Computed properties of WRh2Al (Fm-3m)

This crystal was built from WRu2Al (Fm-3m; itself made from NbRu2Al by substitution) by replacing Ru by Rh.

How was it computed?
r2SCAN: meta-GGA DFT (VASP), gave the structure
PET-OMat-S: machine-learned potential, relaxed for itself
LAK: meta-GGA DFT (VASP), relaxed for itself

Computing times, on virtual CPUs of a shared Intel Xeon server
Method | k-points | One run
r2SCAN (VASP) | 11×11×11 | 75 s on 1 CPU
LAK (VASP) | 11×11×11 | 1.7 min on 1 CPU
PET-OMat-S | n/a | under 1 s on 1 CPU
One run is the wall time to compute the 4-atom cell from scratch, at fixed geometry with those k-points, plus any analysis of its bands, orbitals and charges, which differs between methods.

A machine-learned potential finds that this structure, once disturbed, distorts and gains at least 144 meV per atom. The Fermi velocity is from interpolated bands, which at times puts it 10 to 20% too low. The density of states is a broadened average over interpolated bands, and can be 20% or more from the value at the Fermi level itself.

What does the calculation predict?
Property | Method and value
Formation energy (eV/atom) | r2SCAN gives −0.266, PET-OMat-S gives −0.254, LAK gives −0.230
Volume per atom (Å³) | r2SCAN gives 14.51, PET-OMat-S gives 14.76, LAK gives 15.01
Density of states at E_F (states/eV per atom) | r2SCAN gives 1.43, LAK gives 1.42
Highest phonon at Γ (cm⁻¹) | r2SCAN gives 275, PET-OMat-S gives 259
Mean Fermi velocity (10⁵ m/s) | r2SCAN gives 2.2, LAK gives 2.1

It has no band gap in r2SCAN, and the states at the Fermi level are mainly Rh d and W d.

What is known of its stability?
At 0 K, r2SCAN finds it unstable, with imaginary vibration at the zone centre (down to 128i cm⁻¹).

Where are the atoms?
The crystal is cubic (Fm-3m). Its primitive cell in fractional coordinates:
a, b, c = 4.346, 4.346, 4.346 Å; α, β, γ = 60°, 60°, 60°
Al 0 0 0
Rh 0.25 0.25 0.25
Rh 0.75 0.75 0.75
W 0.5 0.5 0.5